Relaxed structures: GeSi5

In GeSi5, one Ge atom in 8 was replaced by Al or As. All runs used one cell of 48 atoms, in which the atoms and the lattice relaxed.

GeSi5 (Pm), relaxed in r2SCAN:
{"group": "Pm", "cell": {"a": 3.858, "b": 6.377, "c": 10.199, "beta": 100.9}, "sites": [["Ge", "2c", 0.5555, 0.1921, 0.1109], ["Si", "2c", 0.1133, 0.3151, 0.2265], ["Si", "2c", 0.2231, 0.1864, 0.4461], ["Si", "2c", 0.4423, 0.3142, 0.8847], ["Si", "2c", 0.7777, 0.3133, 0.5555], ["Si", "2c", 0.8881, 0.1865, 0.7763]]}

GeSi5 (Pm), relaxed in PBEsol:
{"group": "Pm", "cell": {"a": 3.852, "b": 6.361, "c": 10.182, "beta": 100.9}, "sites": [["Ge", "2c", 0.5555, 0.1925, 0.1108], ["Si", "2c", 0.1135, 0.3151, 0.2268], ["Si", "2c", 0.2232, 0.1864, 0.4463], ["Si", "2c", 0.4421, 0.3142, 0.8844], ["Si", "2c", 0.7777, 0.3133, 0.5555], ["Si", "2c", 0.888, 0.1865, 0.7762]]}

GeSi5 (started in Pm), relaxed in HSE06:
{"group": "Amm2", "cell": {"a": 6.371, "b": 3.856, "c": 20.043}, "sites": [["Ge", "4c", 0.1924, 0, 0.5554], ["Si", "4c", 0.1864, 0, 0.2231], ["Si", "4c", 0.1865, 0, 0.8881], ["Si", "4c", 0.3132, 0, 0.7777], ["Si", "4c", 0.3142, 0, 0.4422], ["Si", "4c", 0.3151, 0, 0.1134]]}

Al substituting for Ge in GeSi5 (Pm), 1 in 8, relaxed in r2SCAN:
48
Lattice="6.3816 7.7066 0.0005 -6.3816 7.7066 -0.0017 0.0017 -1.9275 10.0438" pbc="T T T"
Si 4.377 5.776 1.15
Si 2.022 9.632 1.143
Si -4.379 5.778 1.157
Si -2.005 5.786 1.159
Si 2.003 5.782 1.156
Si -4.375 9.633 1.172
Si -2.017 9.631 1.197
Si 4.387 9.63 1.159
Si -1.19 3.854 2.237
Si 1.186 3.856 2.248
Si -5.195 7.703 2.249
Si 1.187 7.713 2.243
Si 5.191 7.699 2.248
Si 1.188 11.552 2.241
Si -1.198 7.71 2.269
Si -1.196 11.56 2.251
Si -1.999 3.85 4.447
Si 2.004 3.858 4.463
Si -4.375 7.704 4.464
Si -1.989 7.694 4.482
Si 1.991 7.706 4.462
Si 4.376 7.706 4.463
Si -1.994 11.575 4.456
Si 1.999 11.556 4.458
Si -1.188 1.927 5.555
Si 1.187 1.927 5.557
Si -5.196 5.779 5.559
Si -1.193 5.757 5.568
Si 1.189 5.778 5.572
Si 5.193 5.785 5.567
Si -1.194 9.649 5.554
Si 1.188 9.634 5.57
Si -2.025 5.76 7.749
Si -2.025 9.649 7.739
Si -1.999 1.926 7.762
Si 2.014 1.941 7.755
Si -4.367 5.765 7.756
Si 2.031 5.796 7.772
Si 4.382 5.785 7.767
Si 2.032 9.617 7.77
Ge -1.208 0 8.936
Ge 1.239 0 8.936
Ge -1.226 3.854 8.932
Ge 1.221 3.864 8.931
Al -1.229 7.707 8.949
Ge 1.22 7.707 8.937
Ge 1.221 11.548 8.931
Ge -1.226 11.558 8.922

Al substituting for Ge in GeSi5 (Pm), 1 in 8, relaxed in PBEsol:
48
Lattice="6.365 7.6928 0.0003 -6.3651 7.6929 -0.0018 0.0017 -1.9242 10.0275" pbc="T T T"
Si 4.366 5.765 1.149
Si 2.017 9.615 1.143
Si -4.368 5.767 1.158
Si -1.999 5.776 1.16
Si 1.997 5.772 1.157
Si -4.365 9.616 1.173
Si -2.012 9.613 1.201
Si 4.377 9.612 1.16
Si -1.187 3.847 2.234
Si 1.182 3.849 2.246
Si -5.182 7.689 2.247
Si 1.184 7.7 2.24
Si 5.177 7.684 2.245
Si -1.192 11.54 2.248
Si 1.185 11.53 2.238
Si -1.194 7.695 2.268
Si -1.995 3.843 4.438
Si -1.989 11.556 4.448
Si 1.999 3.851 4.456
Si -4.362 7.691 4.456
Si -1.982 7.678 4.477
Si 1.985 7.692 4.454
Si 4.363 7.692 4.455
Si 1.993 11.536 4.451
Si -1.186 1.924 5.542
Si 1.184 1.924 5.545
Si -5.182 5.769 5.547
Si -1.19 9.633 5.541
Si -1.189 5.745 5.558
Si 1.186 5.768 5.562
Si 5.18 5.776 5.556
Si 1.185 9.617 5.56
Si -1.992 1.923 7.746
Si 2.007 1.938 7.739
Si -4.358 5.754 7.74
Si -2.02 5.751 7.734
Si -2.019 9.63 7.721
Si 2.027 5.787 7.756
Si 4.372 5.776 7.751
Si 2.027 9.6 7.754
Ge -1.205 0.001 8.923
Ge 1.24 0 8.923
Ge -1.226 3.848 8.92
Ge 1.22 3.858 8.918
Al -1.233 7.694 8.938
Ge 1.215 7.694 8.924
Ge -1.226 11.536 8.907
Ge 1.219 11.526 8.918

Al substituting for Ge in GeSi5 (Pm), 1 in 8, relaxed in HSE06:
48
Lattice="6.3891 7.6968 -0.001 -6.3891 7.6967 -0.0031 0.0016 -1.9269 10.0368" pbc="T T T"
Si 2.03 9.619 1.144
Si -4.38 5.769 1.158
Si -2.011 5.778 1.16
Si 2.009 5.775 1.158
Si 4.377 5.768 1.153
Si -4.379 9.62 1.175
Si -2.026 9.619 1.195
Si 4.39 9.617 1.162
Si -1.187 3.851 2.238
Si 1.184 3.853 2.248
Si -5.204 7.692 2.248
Si 1.186 7.705 2.241
Si 5.201 7.688 2.248
Si -1.193 11.544 2.248
Si 1.187 11.536 2.239
Si -1.195 7.701 2.264
Si -2.006 3.844 4.444
Si 2.009 3.852 4.459
Si -4.375 7.694 4.458
Si -1.994 7.684 4.475
Si 1.996 7.695 4.457
Si 4.376 7.695 4.458
Si 2.004 11.54 4.453
Si -2 11.559 4.45
Si -1.186 1.924 5.547
Si 1.185 1.924 5.549
Si -5.205 5.771 5.55
Si -1.191 9.635 5.547
Si -1.19 5.75 5.562
Si 1.187 5.77 5.567
Si 5.204 5.777 5.558
Si 1.187 9.621 5.564
Si 2.016 1.938 7.745
Si -4.373 5.754 7.745
Si -2.036 5.752 7.737
Si -2.035 9.633 7.727
Si -2.003 1.922 7.751
Si 2.04 5.787 7.761
Si 4.385 5.774 7.756
Si 2.041 9.602 7.759
Ge -1.208 -0.001 8.931
Ge 1.24 -0.002 8.931
Ge -1.226 3.851 8.926
Ge 1.222 3.86 8.925
Al -1.227 7.695 8.941
Ge 1.22 7.696 8.931
Ge -1.226 11.537 8.916
Ge 1.222 11.529 8.924

As substituting for Ge in GeSi5 (Pm), 1 in 8, relaxed in r2SCAN:
48
Lattice="6.354 7.7242 -0.0073 -6.3546 7.7247 -0.0058 -0.0011 -1.9396 10.0317" pbc="T T T"
Si -4.361 5.793 1.157
Si -1.998 5.784 1.159
Si 1.994 5.789 1.158
Si 4.357 5.796 1.16
Si -4.366 9.654 1.151
Si -2.004 9.652 1.185
Si 1.986 9.653 1.173
Si 4.353 9.654 1.151
Si -1.19 3.858 2.246
Si 1.187 3.859 2.239
Si -5.167 7.723 2.235
Si -1.18 7.712 2.23
Si 1.19 7.716 2.243
Si 5.165 7.727 2.237
Si -1.179 11.594 2.231
Si 1.19 11.591 2.239
Si 1.986 3.852 4.45
Si -4.373 7.722 4.448
Si -1.999 7.726 4.438
Si -1.994 11.576 4.444
Si -1.989 3.86 4.464
Si 1.994 7.72 4.453
Si 4.37 7.721 4.453
Si 1.989 11.586 4.451
Si -5.166 5.792 5.548
Si -1.181 5.803 5.538
Si 1.189 5.787 5.539
Si 5.166 5.785 5.545
Si -1.181 9.642 5.534
Si 1.188 9.652 5.536
Si -1.188 1.929 5.558
Si 1.187 1.926 5.551
Si -2.009 5.761 7.735
Si 1.989 5.763 7.74
Si 4.346 5.779 7.748
Si -2.009 9.675 7.73
Si 1.989 9.673 7.737
Si -2.008 1.931 7.755
Si 1.994 1.919 7.753
Si -4.361 5.793 7.751
Ge -1.237 -0.007 8.92
Ge 1.219 -0.006 8.922
Ge 1.228 3.845 8.923
Ge -1.219 3.853 8.93
As -1.224 7.719 8.911
Ge 1.28 7.717 8.91
Ge -1.221 11.582 8.923
Ge 1.227 11.589 8.915

As substituting for Ge in GeSi5 (Pm), 1 in 8, relaxed in PBEsol:
48
Lattice="6.3365 7.7131 -0.0075 -6.3369 7.7134 -0.006 -0.0011 -1.9371 10.0155" pbc="T T T"
Si -4.349 5.784 1.158
Si -1.991 5.775 1.16
Si 1.988 5.781 1.159
Si 4.345 5.788 1.163
Si -4.354 9.64 1.151
Si -1.996 9.639 1.182
Si 1.979 9.639 1.175
Si 4.341 9.64 1.152
Si -1.187 3.852 2.244
Si 1.184 3.853 2.236
Si -5.152 7.712 2.232
Si -1.176 7.7 2.226
Si 1.188 7.704 2.242
Si 5.151 7.717 2.235
Si -1.176 11.577 2.228
Si 1.188 11.575 2.237
Si 1.98 3.846 4.442
Si -4.363 7.711 4.44
Si -1.995 7.716 4.429
Si 1.991 7.709 4.446
Si 4.36 7.709 4.446
Si -1.988 11.557 4.437
Si 1.985 11.57 4.445
Si -1.982 3.854 4.458
Si -1.185 1.926 5.547
Si 1.184 1.924 5.541
Si -5.152 5.783 5.537
Si -1.178 5.796 5.525
Si 1.186 5.779 5.526
Si 5.151 5.775 5.534
Si -1.178 9.627 5.522
Si 1.185 9.638 5.523
Si -2.004 1.929 7.739
Si 1.988 1.915 7.738
Si -4.35 5.786 7.736
Si -2.001 5.753 7.719
Si 1.981 5.753 7.724
Si 4.333 5.769 7.732
Si -2.001 9.66 7.716
Si 1.981 9.661 7.72
Ge -1.239 -0.007 8.906
Ge 1.216 -0.006 8.908
Ge -1.217 3.847 8.916
Ge 1.228 3.839 8.91
As -1.221 7.707 8.897
Ge 1.28 7.706 8.897
Ge -1.219 11.566 8.911
Ge 1.227 11.575 8.902

As substituting for Ge in GeSi5 (Pm), 1 in 8, relaxed in HSE06:
48
Lattice="6.3576 7.7085 -0.0094 -6.359 7.7097 -0.0079 -0.001 -1.9384 10.0427" pbc="T T T"
Si -4.364 5.781 1.159
Si -2 5.773 1.163
Si 1.996 5.777 1.159
Si 4.36 5.783 1.16
Si -4.367 9.634 1.154
Si -2.006 9.631 1.187
Si 1.986 9.634 1.171
Si 4.354 9.634 1.152
Si 1.186 3.851 2.243
Si -5.172 7.708 2.239
Si -1.181 7.697 2.234
Si 1.188 7.701 2.245
Si 5.169 7.711 2.24
Si -1.181 11.569 2.233
Si 1.189 11.567 2.241
Si -1.191 3.849 2.251
Si -2.001 7.709 4.441
Si -1.997 11.552 4.445
Si -1.991 3.85 4.47
Si 1.989 3.843 4.453
Si -4.375 7.707 4.45
Si 1.996 7.702 4.454
Si 4.372 7.704 4.454
Si 1.992 11.561 4.453
Si -1.182 5.79 5.544
Si 1.187 5.774 5.543
Si 5.17 5.772 5.549
Si -1.181 9.623 5.534
Si 1.187 9.631 5.538
Si -1.188 1.923 5.563
Si 1.186 1.921 5.555
Si -5.171 5.78 5.553
Si 1.993 5.749 7.741
Si -2.012 5.751 7.738
Si 4.347 5.765 7.749
Si 1.991 9.65 7.739
Si -2.011 9.65 7.727
Si -2.011 1.926 7.76
Si 1.999 1.912 7.755
Si -4.361 5.781 7.753
Ge -1.236 -0.009 8.931
Ge 1.222 -0.007 8.932
Ge -1.221 3.847 8.94
Ge 1.229 3.836 8.931
As -1.228 7.702 8.919
Ge 1.275 7.699 8.916
Ge -1.222 11.556 8.927
Ge 1.228 11.565 8.923
